Relaxed structures: CsK2PdF5

One point defect at a time was put into CsK2PdF5: F vacancy (6-fold site); Cs-on-K antisite; K-on-Cs antisite. The perfect cell has 36 atoms. Its lattice was held, and the atoms relaxed.

CsK2PdF5 (P4/mbm), relaxed in HSE06 (our DFT code):
{"group": "P4/mbm", "cell": {"a": 7.425, "c": 6.294}, "sites": [["Cs", "2a", 0, 0, 0], ["F", "2b", 0, 0, 0.5], ["F", "8k", 0.1297, 0.3703, 0.2229], ["K", "4h", 0.1791, 0.6791, 0.5], ["Pd", "2d", 0, 0.5, 0]]}

CsK2PdF5 (P4/mbm), relaxed in PBEsol (our DFT code):
{"group": "P4/mbm", "cell": {"a": 7.299, "c": 6.204}, "sites": [["Cs", "2a", 0, 0, 0], ["F", "2b", 0, 0, 0.5], ["F", "8k", 0.1316, 0.3684, 0.2262], ["K", "4h", 0.1767, 0.6767, 0.5], ["Pd", "2d", 0, 0.5, 0]]}

CsK2PdF5 (P4/mbm), relaxed in r2SCAN (our DFT code):
{"group": "P4/mbm", "cell": {"a": 7.312, "c": 6.214}, "sites": [["Cs", "2a", 0, 0, 0], ["F", "2b", 0, 0, 0.5], ["F", "8k", 0.132, 0.368, 0.2268], ["K", "4h", 0.1752, 0.6752, 0.5], ["Pd", "2d", 0, 0.5, 0]]}

CsK2PdF5 (P4/mbm), relaxed in optB88-vdW (CP2K):
{"group": "P4/mbm", "cell": {"a": 7.347, "c": 6.266}, "sites": [["Cs", "2a", 0, 0, 0], ["F", "2b", 0, 0, 0.5], ["F", "8k", 0.1327, 0.3673, 0.2288], ["K", "4h", 0.1742, 0.6742, 0.5], ["Pd", "2d", 0, 0.5, 0]]}

A neutral Cs-on-K antisite in CsK2PdF5 (P4/mbm), 36-atom cell, relaxed in HSE06 (our DFT code):
{"group": "Imm2", "cell": {"a": 10.5, "b": 12.589, "c": 10.5}, "sites": [["Cs", "2a", 0, 0, 0.6703], ["Cs", "8e", 0.2486, 0.2511, 0.7492], ["F", "4c", 0.2404, 0.5, 0.2531], ["F", "4c", 0.249, 0.5, 0.7493], ["F", "4d", 0, 0.1408, 0.8791], ["F", "4d", 0, 0.1421, 0.1362], ["F", "4d", 0, 0.3632, 0.8744], ["F", "4d", 0, 0.3652, 0.134], ["F", "8e", 0.1301, 0.3638, 0.5053], ["F", "8e", 0.1326, 0.1445, 0.4831], ["K", "2a", 0, 0, 0.3175], ["K", "2b", 0, 0.5, 0.3251], ["K", "2b", 0, 0.5, 0.6806], ["K", "4c", 0.1771, 0.5, 0.9986], ["K", "4c", 0.1796, 0, 0.0028], ["Pd", "4d", 0, 0.2531, 0.0061], ["Pd", "4d", 0, 0.2537, 0.4944]]}

A neutral Cs-on-K antisite in CsK2PdF5 (P4/mbm), 36-atom cell, relaxed in PBEsol (our DFT code):
{"group": "Imm2", "cell": {"a": 10.323, "b": 12.408, "c": 10.323}, "sites": [["Cs", "2a", 0, 0, 0.6684], ["Cs", "8e", 0.2482, 0.2501, 0.7487], ["F", "4c", 0.2408, 0.5, 0.2537], ["F", "4c", 0.2491, 0.5, 0.7494], ["F", "4d", 0, 0.1391, 0.8773], ["F", "4d", 0, 0.1405, 0.1381], ["F", "4d", 0, 0.3647, 0.8723], ["F", "4d", 0, 0.3671, 0.1358], ["F", "8e", 0.1322, 0.3651, 0.5053], ["F", "8e", 0.1351, 0.1432, 0.4824], ["K", "2a", 0, 0, 0.3199], ["K", "2b", 0, 0.5, 0.3284], ["K", "2b", 0, 0.5, 0.6789], ["K", "4c", 0.1754, 0.5, 0.999], ["K", "4c", 0.1769, 0, 0.0034], ["Pd", "4d", 0, 0.2532, 0.0061], ["Pd", "4d", 0, 0.2534, 0.4943]]}

A neutral Cs-on-K antisite in CsK2PdF5 (P4/mbm), 36-atom cell, relaxed in r2SCAN (our DFT code):
{"group": "Imm2", "cell": {"a": 10.341, "b": 12.428, "c": 10.341}, "sites": [["Cs", "2a", 0, 0, 0.6671], ["Cs", "8e", 0.2473, 0.2495, 0.7482], ["F", "4c", 0.2401, 0.5, 0.2543], ["F", "4c", 0.2491, 0.5, 0.7496], ["F", "4d", 0, 0.1388, 0.8784], ["F", "4d", 0, 0.1409, 0.1394], ["F", "4d", 0, 0.3649, 0.872], ["F", "4d", 0, 0.3681, 0.1363], ["F", "8e", 0.1326, 0.3659, 0.5044], ["F", "8e", 0.1358, 0.1437, 0.4818], ["K", "2a", 0, 0, 0.3213], ["K", "2b", 0, 0.5, 0.3302], ["K", "2b", 0, 0.5, 0.6776], ["K", "4c", 0.1744, 0.5, 0.9989], ["K", "4c", 0.1751, 0, 0.0041], ["Pd", "4d", 0, 0.2536, 0.0069], ["Pd", "4d", 0, 0.2541, 0.4932]]}

A neutral K-on-Cs antisite in CsK2PdF5 (P4/mbm), 36-atom cell, relaxed in HSE06 (our DFT code):
{"group": "I4/m", "cell": {"a": 10.5, "c": 12.589}, "sites": [["Cs", "2b", 0, 0, 0.5], ["Cs", "4c", 0, 0.5, 0], ["F", "4d", 0, 0.5, 0.25], ["F", "4e", 0, 0, 0.2487], ["F", "16i", 0.1162, 0.7611, 0.11], ["F", "16i", 0.123, 0.7512, 0.3886], ["K", "2a", 0, 0, 0], ["K", "16i", 0.0704, 0.2476, 0.2499], ["Pd", "8h", 0.2453, 0.247, 0]]}

A neutral K-on-Cs antisite in CsK2PdF5 (P4/mbm), 36-atom cell, relaxed in PBEsol (our DFT code):
{"group": "I4/m", "cell": {"a": 10.323, "c": 12.408}, "sites": [["Cs", "2b", 0, 0, 0.5], ["Cs", "4c", 0, 0.5, 0], ["F", "4d", 0, 0.5, 0.25], ["F", "4e", 0, 0, 0.2474], ["F", "16i", 0.115, 0.7595, 0.1117], ["F", "16i", 0.1203, 0.7513, 0.387], ["K", "2a", 0, 0, 0], ["K", "16i", 0.073, 0.2484, 0.25], ["Pd", "8h", 0.2463, 0.2477, 0]]}

A neutral K-on-Cs antisite in CsK2PdF5 (P4/mbm), 36-atom cell, relaxed in r2SCAN (our DFT code):
{"group": "I4/m", "cell": {"a": 10.341, "c": 12.428}, "sites": [["Cs", "2b", 0, 0, 0.5], ["Cs", "4c", 0, 0.5, 0], ["F", "4d", 0, 0.5, 0.25], ["F", "4e", 0, 0, 0.2477], ["F", "16i", 0.1135, 0.7607, 0.1118], ["F", "16i", 0.1207, 0.7506, 0.3867], ["K", "2a", 0, 0, 0], ["K", "16i", 0.0745, 0.2484, 0.2506], ["Pd", "8h", 0.2452, 0.2468, 0]]}

A neutral K-on-Cs antisite in CsK2PdF5 (P4/mbm), 36-atom cell, relaxed in optB88-vdW (CP2K):
{"group": "I4/m", "cell": {"a": 10.39, "c": 12.533}, "sites": [["Cs", "2b", 0, 0, 0.5], ["Cs", "4c", 0, 0.5, 0], ["F", "4d", 0, 0.5, 0.25], ["F", "4e", 0, 0, 0.2476], ["F", "16i", 0.1118, 0.7641, 0.1122], ["F", "16i", 0.1207, 0.7514, 0.3854], ["K", "2a", 0, 0, 0], ["K", "16i", 0.0754, 0.2483, 0.2508], ["Pd", "8h", 0.244, 0.2462, 0]]}
